Relaxed structures: FeAl6

In FeAl6, one Fe atom in 4 was replaced by Mn or Ni. All runs used one cell of 28 atoms, in which the atoms and the lattice relaxed.

FeAl6 (Cmcm), relaxed in r2SCAN+rVV10:
{"group": "Cmcm", "cell": {"a": 7.368, "b": 6.403, "c": 8.671}, "sites": [["Al", "8e", 0.1766, 0, 0], ["Al", "8f", 0, 0.3522, 0.0982], ["Al", "8g", 0.1818, 0.2913, 0.75], ["Fe", "4c", 0, 0.0386, 0.25]]}

FeAl6 (Cmcm), relaxed in HSE06:
{"group": "Cmcm", "cell": {"a": 7.362, "b": 6.409, "c": 8.72}, "sites": [["Al", "8e", 0.176, 0, 0], ["Al", "8f", 0, 0.3536, 0.0993], ["Al", "8g", 0.1819, 0.2876, 0.75], ["Fe", "4c", 0, 0.0428, 0.25]]}

Mn substituting for Fe in FeAl6 (Cmcm), 1 in 4, relaxed in r2SCAN:
{"group": "Imm2", "cell": {"a": 7.403, "b": 17.413, "c": 6.4}, "sites": [["Al", "4c", 0.182, 0, 0.2903], ["Al", "4c", 0.1826, 0.5, 0.291], ["Al", "4d", 0, 0.0758, 0.6474], ["Al", "4d", 0, 0.1739, 0.3524], ["Al", "4d", 0, 0.3251, 0.3542], ["Al", "4d", 0, 0.4249, 0.6454], ["Al", "8e", 0.176, 0.1254, 0.9998], ["Al", "8e", 0.1761, 0.3749, 0.9991], ["Al", "8e", 0.1825, 0.2493, 0.7102], ["Fe", "2a", 0, 0, 0.9608], ["Fe", "4d", 0, 0.2503, 0.0393], ["Mn", "2b", 0, 0.5, 0.9629]]}

Mn substituting for Fe in FeAl6 (Cmcm), 1 in 4, relaxed in PBEsol:
{"group": "Imm2", "cell": {"a": 7.405, "b": 17.457, "c": 6.414}, "sites": [["Al", "4c", 0.1817, 0, 0.2895], ["Al", "4c", 0.1822, 0.5, 0.29], ["Al", "4d", 0, 0.0757, 0.6469], ["Al", "4d", 0, 0.1739, 0.353], ["Al", "4d", 0, 0.3248, 0.3549], ["Al", "4d", 0, 0.425, 0.6448], ["Al", "8e", 0.176, 0.1254, 0.9997], ["Al", "8e", 0.176, 0.3749, 0.9992], ["Al", "8e", 0.1822, 0.2493, 0.711], ["Fe", "2a", 0, 0, 0.9603], ["Fe", "4d", 0, 0.2502, 0.04], ["Mn", "2b", 0, 0.5, 0.9619]]}

Mn substituting for Fe in FeAl6 (Cmcm), 1 in 4, relaxed in r2SCAN+rVV10:
{"group": "Imm2", "cell": {"a": 7.396, "b": 17.382, "c": 6.392}, "sites": [["Al", "4c", 0.1819, 0, 0.7094], ["Al", "4c", 0.1825, 0.5, 0.7087], ["Al", "4d", 0, 0.0759, 0.3525], ["Al", "4d", 0, 0.1738, 0.6477], ["Al", "4d", 0, 0.3252, 0.6461], ["Al", "4d", 0, 0.4248, 0.3543], ["Al", "8e", 0.176, 0.1254, 0.0002], ["Al", "8e", 0.1761, 0.3749, 0.0009], ["Al", "8e", 0.1825, 0.2493, 0.2901], ["Fe", "2a", 0, 0, 0.039], ["Fe", "4d", 0, 0.2503, 0.961], ["Mn", "2b", 0, 0.5, 0.0368]]}

Mn substituting for Fe in FeAl6 (Cmcm), 1 in 4, relaxed in HSE06:
{"group": "Imm2", "cell": {"a": 7.396, "b": 17.461, "c": 6.397}, "sites": [["Al", "4c", 0.1821, 0, 0.7126], ["Al", "4c", 0.1827, 0.5, 0.7127], ["Al", "4d", 0, 0.0754, 0.353], ["Al", "4d", 0, 0.1738, 0.6476], ["Al", "4d", 0, 0.3239, 0.6435], ["Al", "4d", 0, 0.4255, 0.3563], ["Al", "8e", 0.1755, 0.1255, 0.0007], ["Al", "8e", 0.1756, 0.375, 0.0006], ["Al", "8e", 0.1826, 0.2493, 0.2865], ["Fe", "2a", 0, 0, 0.0423], ["Fe", "4d", 0, 0.2506, 0.9575], ["Mn", "2b", 0, 0.5, 0.04]]}

Ni substituting for Fe in FeAl6 (Cmcm), 1 in 4, relaxed in r2SCAN:
{"group": "Imm2", "cell": {"a": 7.375, "b": 17.364, "c": 6.435}, "sites": [["Al", "4c", 0.1794, 0, 0.7093], ["Al", "4c", 0.184, 0.5, 0.7023], ["Al", "4d", 0, 0.0755, 0.3547], ["Al", "4d", 0, 0.1752, 0.6479], ["Al", "4d", 0, 0.3268, 0.65], ["Al", "4d", 0, 0.4231, 0.3526], ["Al", "8e", 0.1767, 0.1248, 0.9992], ["Al", "8e", 0.1794, 0.3741, 0.0003], ["Al", "8e", 0.1806, 0.2504, 0.2933], ["Fe", "2a", 0, 0, 0.0395], ["Fe", "4d", 0, 0.2504, 0.9617], ["Ni", "2b", 0, 0.5, 0.0322]]}

Ni substituting for Fe in FeAl6 (Cmcm), 1 in 4, relaxed in PBEsol:
{"group": "Imm2", "cell": {"a": 7.377, "b": 17.391, "c": 6.463}, "sites": [["Al", "4c", 0.1792, 0, 0.7101], ["Al", "4c", 0.1837, 0.5, 0.7032], ["Al", "4d", 0, 0.0755, 0.3548], ["Al", "4d", 0, 0.1754, 0.6478], ["Al", "4d", 0, 0.3272, 0.6503], ["Al", "4d", 0, 0.4232, 0.3523], ["Al", "8e", 0.1767, 0.1248, 0.9989], ["Al", "8e", 0.1794, 0.3741, 0.0007], ["Al", "8e", 0.1804, 0.2504, 0.2925], ["Fe", "2a", 0, 0, 0.0399], ["Fe", "4d", 0, 0.2505, 0.9614], ["Ni", "2b", 0, 0.5, 0.032]]}

Ni substituting for Fe in FeAl6 (Cmcm), 1 in 4, relaxed in r2SCAN+rVV10:
{"group": "Imm2", "cell": {"a": 7.368, "b": 17.331, "c": 6.427}, "sites": [["Al", "4c", 0.1794, 0, 0.7091], ["Al", "4c", 0.1839, 0.5, 0.7022], ["Al", "4d", 0, 0.0755, 0.3545], ["Al", "4d", 0, 0.1751, 0.6481], ["Al", "4d", 0, 0.3268, 0.6501], ["Al", "4d", 0, 0.423, 0.3524], ["Al", "8e", 0.1768, 0.1248, 0.9992], ["Al", "8e", 0.1794, 0.3741, 0.0002], ["Al", "8e", 0.1806, 0.2505, 0.2935], ["Fe", "2a", 0, 0, 0.0392], ["Fe", "4d", 0, 0.2504, 0.9619], ["Ni", "2b", 0, 0.5, 0.032]]}

Ni substituting for Fe in FeAl6 (Cmcm), 1 in 4, relaxed in HSE06:
{"group": "Imm2", "cell": {"a": 7.349, "b": 17.457, "c": 6.452}, "sites": [["Al", "4c", 0.1788, 0, 0.7118], ["Al", "4c", 0.1846, 0.5, 0.704], ["Al", "4d", 0, 0.0753, 0.3554], ["Al", "4d", 0, 0.1761, 0.6474], ["Al", "4d", 0, 0.3269, 0.6506], ["Al", "4d", 0, 0.4232, 0.354], ["Al", "8e", 0.1764, 0.1249, 0.9984], ["Al", "8e", 0.1796, 0.3737, 0.0013], ["Al", "8e", 0.1805, 0.2501, 0.2906], ["Fe", "2a", 0, 0, 0.0426], ["Fe", "4d", 0, 0.2505, 0.9581], ["Ni", "2b", 0, 0.5, 0.0335]]}
